Crystal record: Ge3SeTe2 (C2/m)

The starting structure is that of GeTe (Fm-3m), with 1/3 of the Te replaced by Se in one ordered arrangement.

VASP relaxed the cell in r2SCAN, with PBE PAW potentials (Ge_d, Se, Te), a 500 eV cutoff, Gaussian smearing of 0.02 eV. That geometry also served for the hybrid HSE03 (VASP). A copy was also relaxed with PBEsol (GPAW).

Computing times, on virtual CPUs of a shared AMD EPYC server
Method | k-points | One run
r2SCAN (VASP) | 5×5×4 | not given
r2SCAN (GPAW) | 5×5×4 | 8.3 min on 8 CPUs
PBEsol (GPAW) | 5×5×4 | 4.7 min on 2 CPUs
TASK (GPAW) | 5×5×4 | 6.8 min on 4 CPUs
HSE03 (VASP) | 3×3×2 | not given
One run is the wall time to compute the 12-atom cell from scratch, at fixed geometry with those k-points, plus any analysis of its bands, orbitals and charges, which differs between methods.

A machine-learned potential finds that this structure, once disturbed, distorts and gains at least 26 meV per atom. Spin-orbit coupling is left out of the properties listed below, though the crystal holds Te.

Property | r2SCAN | HSE03 | PBEsol
Band gap (eV) | 0.23 | 0.42 | 0.15
Formation energy (eV/atom) | −0.034 | n/a | −0.137
Volume per atom (Å³) | 25.08 | n/a | 24.16

The r2SCAN gap is so narrow that the bands may be crossed or inverted.

At 0 K, the machine-learned potential PET-OMat-S finds it unstable, with imaginary vibration at the zone centre (down to 99i cm⁻¹).

The crystal is monoclinic (C2/m). Its primitive cell in extended XYZ format, in Å:
12
Lattice="3.5867 -6.2171 -0.0011 3.5867 6.2171 -0.0011 -2.3933 0 6.7505" pbc="T T T"
Ge 1.163 -2.129 1.761
Ge 1.163 2.129 1.761
Ge 3.617 -2.129 4.988
Ge 4.843 0 1.752
Ge 3.617 2.129 4.988
Ge -0.063 0 4.996
Se 2.39 -4.133 3.374
Se 2.39 4.133 3.374
Te 3.587 2.025 -0.001
Te 0 0 0
Te 3.587 -2.025 -0.001
Te 2.39 0 3.374

Ge has 2 Se at 2.85 to 2.87 and 4 Te at 2.92 to 3.00 Å.